Relaxed structures: FeCo2Pt

In FeCo2Pt, one Co atom in 16 was replaced by Ni or Pd. All runs used one cell of 32 atoms, in which the atoms and the lattice relaxed.

Ni substituting for Co in FeCo2Pt (P4/mmm), 1 in 16, spin-polarized, relaxed in PBEsol:
{"group": "Immm", "cell": {"a": 7.26, "b": 7.277, "c": 14.453}, "sites": [["Co", "2a", 0, 0, 0], ["Co", "2b", 0, 0.5, 0.5], ["Co", "2c", 0, 0, 0.5], ["Co", "4i", 0, 0, 0.2508], ["Co", "4j", 0, 0.5, 0.25], ["Co", "8k", 0.25, 0.25, 0.25], ["Co", "8n", 0.2492, 0.2506, 0.5], ["Fe", "8l", 0, 0.2489, 0.1259], ["Fe", "8l", 0, 0.2501, 0.3753], ["Ni", "2d", 0, 0.5, 0], ["Pt", "8m", 0.2494, 0.5, 0.1247], ["Pt", "8m", 0.2499, 0.5, 0.3749]]}

Ni substituting for Co in FeCo2Pt (P4/mmm), 1 in 16, spin-polarized, relaxed in r2SCAN:
{"group": "Immm", "cell": {"a": 7.288, "b": 7.327, "c": 14.911}, "sites": [["Co", "2b", 0, 0.5, 0.5], ["Co", "2c", 0, 0, 0.5], ["Co", "2d", 0, 0.5, 0], ["Co", "4i", 0, 0, 0.2506], ["Co", "4j", 0, 0.5, 0.2494], ["Co", "8k", 0.25, 0.25, 0.25], ["Co", "8n", 0.2491, 0.2491, 0], ["Fe", "8m", 0.2459, 0.5, 0.1271], ["Fe", "8m", 0.2464, 0.5, 0.3735], ["Ni", "2a", 0, 0, 0], ["Pt", "8l", 0, 0.2461, 0.1241], ["Pt", "8l", 0, 0.2467, 0.3758]]}

Pd substituting for Co in FeCo2Pt (P4/mmm), 1 in 16, spin-polarized, relaxed in PBEsol:
{"group": "Immm", "cell": {"a": 7.279, "b": 7.301, "c": 14.547}, "sites": [["Co", "2b", 0, 0.5, 0.5], ["Co", "2c", 0, 0, 0.5], ["Co", "2d", 0, 0.5, 0], ["Co", "4i", 0, 0, 0.2499], ["Co", "4j", 0, 0.5, 0.2507], ["Co", "8k", 0.25, 0.25, 0.25], ["Co", "8n", 0.2479, 0.2424, 0.5], ["Fe", "8m", 0.2473, 0.5, 0.3715], ["Fe", "8m", 0.2482, 0, 0.3747], ["Pd", "2a", 0, 0, 0], ["Pt", "8l", 0, 0.2498, 0.375], ["Pt", "8l", 0, 0.2552, 0.1273]]}

Pd substituting for Co in FeCo2Pt (P4/mmm), 1 in 16, spin-polarized, relaxed in r2SCAN:
{"group": "Immm", "cell": {"a": 7.19, "b": 7.459, "c": 15.035}, "sites": [["Co", "2b", 0, 0.5, 0.5], ["Co", "2c", 0, 0, 0.5], ["Co", "2d", 0, 0.5, 0], ["Co", "4i", 0, 0, 0.2501], ["Co", "4j", 0, 0.5, 0.2494], ["Co", "8k", 0.25, 0.25, 0.25], ["Co", "8n", 0.248, 0.2427, 0.5], ["Fe", "8m", 0.2467, 0.5, 0.3714], ["Fe", "8m", 0.2491, 0, 0.3737], ["Pd", "2a", 0, 0, 0], ["Pt", "8l", 0, 0.2495, 0.3749], ["Pt", "8l", 0, 0.2529, 0.1264]]}
